Relaxed structures: ZrTiN2

The amount of Hf in ZrTiN2 was varied, by putting it in place of one Ti atom in cells of 36 and 16 atoms. In each cell the atoms and the lattice relaxed.

Hf substituting for Ti in ZrTiN2 (P-6m2), 11.1% Hf, relaxed in PBEsol (Quantum ESPRESSO):
{"group": "R3m", "cell": {"a": 9.172, "c": 15.827}, "sites": [["Hf", "3a", 0, 0, 0.8611], ["N", "9b", 0.2201, 0.4403, 0.4474], ["N", "9b", 0.2205, 0.4409, 0.6081], ["N", "9b", 0.2218, 0.1109, 0.4487], ["N", "9b", 0.2219, 0.1109, 0.1155], ["N", "9b", 0.222, 0.111, 0.2736], ["N", "9b", 0.2222, 0.4443, 0.2733], ["Ti", "3a", 0, 0, 0.1946], ["Ti", "3a", 0, 0, 0.5275], ["Ti", "18c", 0.0002, 0.3356, 0.8611], ["Zr", "9b", 0.1103, 0.5551, 0.6955], ["Zr", "9b", 0.1106, 0.5553, 0.3604], ["Zr", "9b", 0.1109, 0.2217, 0.3608]]}

Hf substituting for Ti in ZrTiN2 (P-6m2), 25% Hf, relaxed in PBEsol (Quantum ESPRESSO):
{"group": "Fmm2", "cell": {"a": 6.144, "b": 10.606, "c": 10.64}, "sites": [["Hf", "4a", 0, 0, 0.2082], ["N", "8c", 0, 0.1188, 0.8748], ["N", "8c", 0, 0.1204, 0.3774], ["N", "16e", 0.2461, 0.1203, 0.6239], ["Ti", "4a", 0, 0, 0.7087], ["Ti", "8d", 0.2493, 0, 0.9583], ["Zr", "8b", 0.25, 0.25, 0.2921], ["Zr", "8c", 0, 0.2495, 0.5412]]}
